Relaxed structures: Hf3NiGe2

Films of Hf3NiGe2 with (100) faces were cut to different thicknesses. Each has the bulk's composition, and bare surfaces. Indices refer to the conventional cell of the ordered crystal (Pnma). The in-plane lattice was held at the bulk's, and all atoms relaxed.

The (100) surface of Hf3NiGe2 (Pnma), 5.3 Å film, relaxed in r2SCAN:
12
Lattice="3.8614 0 0 0 10.3148 0 0 0 17.8613" pbc="T T F"
Ge 0.965 7.126 6.264
Hf 2.896 8.846 7.119
Ni 2.896 6.26 7.368
Hf 0.965 4.542 7.592
Ge 0.965 0.025 8.356
Hf 2.896 2.184 8.748
Hf 0.965 7.342 9.113
Ge 2.896 5.183 9.505
Hf 2.896 9.7 10.269
Ni 0.965 1.103 10.493
Hf 0.965 3.689 10.742
Ge 2.896 1.969 11.598

The (100) surface of Hf3NiGe2 (Pnma), 5.3 Å film, relaxed in PBEsol:
12
Lattice="3.8505 0 0 0 10.1866 0 0 0 17.8613" pbc="T T F"
Ge 0.963 7.045 6.256
Hf 2.888 8.747 7.129
Ni 2.888 6.15 7.333
Hf 0.963 4.469 7.617
Ge 0.963 0.046 8.361
Hf 2.888 2.167 8.775
Hf 0.963 7.26 9.087
Ge 2.888 5.139 9.501
Hf 2.888 9.562 10.244
Ni 0.963 1.057 10.528
Hf 0.963 3.653 10.733
Ge 2.888 1.952 11.606

The (100) surface of Hf3NiGe2 (Pnma), 15.9 Å film, relaxed in r2SCAN:
36
Lattice="3.8614 0 0 0 10.3148 0 0 0 28.4469" pbc="T T F"
Ge 0.965 6.919 6.352
Hf 2.896 8.658 7.115
Ni 2.896 6.088 7.43
Hf 0.965 4.425 7.771
Ge 0.965 10.19 8.248
Hf 2.896 2.04 8.484
Hf 0.965 7.187 9.265
Ge 2.896 5.151 9.642
Ni 0.965 1.572 9.974
Hf 2.896 9.721 10.267
Hf 0.965 3.974 11.142
Ge 2.896 1.999 11.344
Ge 0.965 8.462 11.743
Hf 2.896 6.499 12.099
Hf 0.965 0.75 12.821
Ni 2.896 8.965 12.995
Ge 0.965 5.349 13.643
Hf 2.896 3.239 13.803
Hf 0.965 8.397 14.644
Ge 2.896 0.191 14.804
Ni 0.965 3.807 15.452
Hf 2.896 5.908 15.626
Hf 0.965 1.342 16.348
Ge 2.896 3.304 16.704
Ge 0.965 7.157 17.103
Hf 2.896 9.131 17.305
Hf 0.965 4.563 18.18
Ni 2.896 6.73 18.473
Ge 0.965 10.309 18.805
Hf 2.896 2.03 19.182
Hf 0.965 7.198 19.963
Ge 2.896 5.033 20.199
Hf 2.896 9.582 20.675
Ni 0.965 0.931 21.017
Hf 0.965 3.501 21.332
Ge 2.896 1.761 22.095

The (100) surface of Hf3NiGe2 (Pnma), 15.9 Å film, relaxed in PBEsol:
36
Lattice="3.8505 0 0 0 10.1866 0 0 0 28.4469" pbc="T T F"
Ge 0.963 6.823 6.373
Hf 2.888 8.548 7.151
Ni 2.888 5.988 7.446
Hf 0.963 4.34 7.806
Ge 0.963 10.052 8.283
Hf 2.888 2.011 8.517
Hf 0.963 7.089 9.279
Ge 2.888 5.062 9.653
Ni 0.963 1.552 10.005
Hf 2.888 9.595 10.282
Hf 0.963 3.944 11.17
Ge 2.888 1.992 11.361
Ge 0.963 8.353 11.748
Hf 2.888 6.416 12.09
Hf 0.963 0.76 12.831
Ni 2.888 8.878 12.991
Ge 0.963 5.317 13.65
Hf 2.888 3.211 13.814
Hf 0.963 8.304 14.633
Ge 2.888 0.224 14.797
Ni 0.963 3.785 15.455
Hf 2.888 5.854 15.616
Hf 0.963 1.323 16.357
Ge 2.888 3.26 16.698
Ge 0.963 7.085 17.086
Hf 2.888 9.037 17.276
Hf 0.963 4.501 18.165
Ni 2.888 6.645 18.442
Ge 0.963 10.155 18.794
Hf 2.888 1.995 19.168
Hf 0.963 7.104 19.93
Ge 2.888 4.959 20.163
Hf 2.888 9.434 20.641
Ni 0.963 0.895 21.001
Hf 0.963 3.455 21.296
Ge 2.888 1.73 22.074
